Crystal record: CaRu2S6 (P-31m)

This crystal was derived from CaRu2O6 (P-31m) by replacing O by S.

How was it computed?
We optimised the atoms and lattice with plane-wave PBEsol in VASP, keeping the symmetry. For comparison we relaxed it with the machine-learned potential SevenNet-0.

Computing times, on virtual CPUs of a shared AMD EPYC server
Method | k-points | One run
PBEsol (VASP) | 7×7×7 | not given
r2SCAN (VASP) | 7×7×7 | not given
SevenNet-0 | n/a | under 1 s on 1 CPU
PBEsol+DMFT (w2dynamics) | 8×6×6 | 10 min on 8 CPUs
One run is the wall time to compute the 9-atom cell from scratch, at fixed geometry with those k-points, plus any analysis of its bands, orbitals and charges, which differs between methods. DMFT's k-points and times are for primitive cells, which can have fewer atoms, and one run covers its bands and all the iterations of its loop.

The cell's proportions changed by 32% as it relaxed. The formation energy's elemental references include the S8 molecule.

Where are the atoms?
data_CaRu2S6
_symmetry_space_group_name_H-M 'P-31m'
_symmetry_Int_Tables_number 162
_cell_length_a 6.425
_cell_length_b 6.425
_cell_length_c 4.458
_cell_angle_alpha 90
_cell_angle_beta 90
_cell_angle_gamma 120
loop_
_atom_site_label
_atom_site_fract_x
_atom_site_fract_y
_atom_site_fract_z
S1 0 0.3967 0.2127
Ca1 0 0 0
Ru1 0.3333 0.6667 0.5

Ca has 6 S at 2.72 Å; Ru has 6 S at 2.35 Å.

What does the calculation predict?
Property | PBEsol | SevenNet-0
Formation energy (eV/atom) | −0.655 | −0.665
Volume per atom (Å³) | 17.71 | 18.91
Bulk modulus (GPa) | n/a | 84

It has no band gap in PBEsol. Dynamical mean-field theory (PBEsol+DMFT in w2dynamics; U = 4.8 eV and J = 0.62 eV on Ru d; a static U of 3 eV on S p) describes the paramagnet at 600 K. Such results depend on U and J, and a gap is typically 0.6 eV off. The paramagnet is an insulator, whose states are 50% Ru d just below the gap and 40% just above. It has a gap of about 0.3 eV and no large unscreened d moment.

What is known of its stability?
At 0 K, SevenNet-0 finds no imaginary vibration in a supercell of 72 atoms.